Relaxed structures: SrPbZrTiO6

A uniaxial stress strained SrPbZrTiO6 along [001]. Positive strain is tensile. Indices refer to the conventional cell of the ordered crystal (P4mm). The atoms and the rest of the lattice relaxed, so that the only stress is the imposed one.

SrPbZrTiO6 (P4mm), unstable to distortion according to a learned potential, relaxed in PBEsol (VASP):
{"group": "P4mm", "cell": {"a": 3.988, "c": 8.291}, "sites": [["O", "1b", 0.5, 0.5, 0.018], ["O", "1b", 0.5, 0.5, 0.5466], ["O", "2c", 0, 0.5, 0.3123], ["O", "2c", 0, 0.5, 0.7813], ["Pb", "1a", 0, 0, 0.9759], ["Sr", "1a", 0, 0, 0.5095], ["Ti", "1b", 0.5, 0.5, 0.7617], ["Zr", "1b", 0.5, 0.5, 0.2612]]}

SrPbZrTiO6 (P4mm), -3% uniaxial strain along [001], relaxed in PBEsol (VASP):
{"group": "P4mm", "cell": {"a": 4.023, "c": 8.042}, "sites": [["O", "1b", 0.5, 0.5, 0.0156], ["O", "1b", 0.5, 0.5, 0.5428], ["O", "2c", 0, 0.5, 0.3089], ["O", "2c", 0, 0.5, 0.7795], ["Pb", "1a", 0, 0, 0.9807], ["Sr", "1a", 0, 0, 0.5133], ["Ti", "1b", 0.5, 0.5, 0.765], ["Zr", "1b", 0.5, 0.5, 0.2657]]}

SrPbZrTiO6 (P4mm), -1.5% uniaxial strain along [001], relaxed in PBEsol (VASP):
{"group": "P4mm", "cell": {"a": 4.005, "c": 8.166}, "sites": [["O", "1b", 0.5, 0.5, 0.0166], ["O", "1b", 0.5, 0.5, 0.5446], ["O", "2c", 0, 0.5, 0.3108], ["O", "2c", 0, 0.5, 0.7803], ["Pb", "1a", 0, 0, 0.9782], ["Sr", "1a", 0, 0, 0.5115], ["Ti", "1b", 0.5, 0.5, 0.7633], ["Zr", "1b", 0.5, 0.5, 0.2635]]}

SrPbZrTiO6 (P4mm), +1.5% uniaxial strain along [001], relaxed in PBEsol (VASP):
{"group": "P4mm", "cell": {"a": 3.972, "c": 8.415}, "sites": [["O", "1b", 0.5, 0.5, 0.0195], ["O", "1b", 0.5, 0.5, 0.5489], ["O", "2c", 0, 0.5, 0.3135], ["O", "2c", 0, 0.5, 0.7824], ["Pb", "1a", 0, 0, 0.9737], ["Sr", "1a", 0, 0, 0.5072], ["Ti", "1b", 0.5, 0.5, 0.7603], ["Zr", "1b", 0.5, 0.5, 0.2587]]}

SrPbZrTiO6 (P4mm), +3% uniaxial strain along [001], relaxed in PBEsol (VASP):
{"group": "P4mm", "cell": {"a": 3.956, "c": 8.539}, "sites": [["O", "1b", 0.5, 0.5, 0.0211], ["O", "1b", 0.5, 0.5, 0.5513], ["O", "2c", 0, 0.5, 0.3142], ["O", "2c", 0, 0.5, 0.7837], ["Pb", "1a", 0, 0, 0.9718], ["Sr", "1a", 0, 0, 0.5047], ["Ti", "1b", 0.5, 0.5, 0.7591], ["Zr", "1b", 0.5, 0.5, 0.2563]]}

SrPbZrTiO6 (P4mm), +3% uniaxial strain along [001], other dimensions held, relaxed in PBEsol (VASP):
{"group": "P4mm", "cell": {"a": 3.988, "c": 8.539}, "sites": [["O", "1b", 0.5, 0.5, 0.022], ["O", "1b", 0.5, 0.5, 0.5521], ["O", "2c", 0, 0.5, 0.3136], ["O", "2c", 0, 0.5, 0.7841], ["Pb", "1a", 0, 0, 0.9705], ["Sr", "1a", 0, 0, 0.5031], ["Ti", "1b", 0.5, 0.5, 0.76], ["Zr", "1b", 0.5, 0.5, 0.257]]}
